Relaxed structures: Mg2GeSiO6

Biaxial strain was applied to Mg2GeSiO6 in the (010) plane. Positive strain is tensile. Indices refer to the conventional cell of the ordered crystal (Cc). The atoms and the rest of the lattice relaxed, so that the only stress is the imposed one.

Mg2GeSiO6 (Cc), -2.4% biaxial strain in the (010) plane, relaxed in PBEsol (VASP):
{"group": "Cc", "cell": {"a": 9.286, "b": 9.097, "c": 4.965, "beta": 101.92}, "sites": [["Ge", "4a", 0.196, 0.4035, 0.798], ["Mg", "4a", 0.002, 0.093, 0.7503], ["Mg", "4a", 0.498, 0.2311, 0.744], ["O", "4a", 0.1213, 0.2532, 0.619], ["O", "4a", 0.1226, 0.091, 0.1363], ["O", "4a", 0.134, 0.4294, 0.1139], ["O", "4a", 0.3569, 0.0578, 0.9114], ["O", "4a", 0.3811, 0.2325, 0.3577], ["O", "4a", 0.3869, 0.4113, 0.8601], ["Si", "4a", 0.3013, 0.0895, 0.2092]]}

Mg2GeSiO6 (Cc), -1.2% biaxial strain in the (010) plane, relaxed in PBEsol (VASP):
{"group": "Cc", "cell": {"a": 9.4, "b": 8.999, "c": 5.026, "beta": 101.92}, "sites": [["Ge", "4a", 0.1979, 0.4036, 0.7958], ["Mg", "4a", 0.0021, 0.0933, 0.7504], ["Mg", "4a", 0.4989, 0.2305, 0.7432], ["O", "4a", 0.1202, 0.2536, 0.6166], ["O", "4a", 0.1228, 0.0916, 0.1357], ["O", "4a", 0.1356, 0.4293, 0.108], ["O", "4a", 0.3547, 0.0575, 0.9167], ["O", "4a", 0.381, 0.2332, 0.3603], ["O", "4a", 0.3869, 0.4107, 0.8617], ["Si", "4a", 0.2999, 0.0897, 0.2117]]}

Mg2GeSiO6 (Cc), +1.2% biaxial strain in the (010) plane, relaxed in PBEsol (VASP):
{"group": "Cc", "cell": {"a": 9.629, "b": 8.823, "c": 5.148, "beta": 101.92}, "sites": [["Ge", "4a", 0.2016, 0.4036, 0.7905], ["Mg", "4a", 0.0012, 0.2701, 0.2409], ["Mg", "4a", 0.002, 0.0943, 0.7501], ["O", "4a", 0.1184, 0.2542, 0.6122], ["O", "4a", 0.1231, 0.0926, 0.1359], ["O", "4a", 0.1392, 0.4293, 0.096], ["O", "4a", 0.3498, 0.0562, 0.9286], ["O", "4a", 0.3807, 0.2346, 0.3646], ["O", "4a", 0.3871, 0.4095, 0.8631], ["Si", "4a", 0.2969, 0.0902, 0.218]]}

Mg2GeSiO6 (Cc), +2.4% biaxial strain in the (010) plane, relaxed in PBEsol (VASP):
{"group": "Cc", "cell": {"a": 9.743, "b": 8.742, "c": 5.209, "beta": 101.92}, "sites": [["Ge", "4a", 0.2035, 0.4036, 0.7876], ["Mg", "4a", 0.0018, 0.0949, 0.7495], ["Mg", "4a", 0.0025, 0.2702, 0.2394], ["O", "4a", 0.1177, 0.2545, 0.6103], ["O", "4a", 0.123, 0.093, 0.1369], ["O", "4a", 0.1413, 0.4294, 0.0901], ["O", "4a", 0.3471, 0.055, 0.9354], ["O", "4a", 0.3806, 0.2355, 0.3662], ["O", "4a", 0.3872, 0.4087, 0.8628], ["Si", "4a", 0.2952, 0.0904, 0.2217]]}

Mg2GeSiO6 (Cc), +2.4% biaxial strain in the (010) plane, other dimensions held, relaxed in PBEsol (VASP):
{"group": "Cc", "cell": {"a": 9.743, "b": 8.908, "c": 5.209, "beta": 101.92}, "sites": [["Ge", "4a", 0.2028, 0.4043, 0.7871], ["Mg", "4a", 0.0017, 0.096, 0.7489], ["Mg", "4a", 0.0034, 0.2685, 0.2385], ["O", "4a", 0.117, 0.2567, 0.6119], ["O", "4a", 0.123, 0.0931, 0.1376], ["O", "4a", 0.1418, 0.4303, 0.0912], ["O", "4a", 0.3467, 0.0529, 0.9364], ["O", "4a", 0.3809, 0.2334, 0.3648], ["O", "4a", 0.3871, 0.409, 0.8614], ["Si", "4a", 0.2957, 0.0898, 0.2224]]}
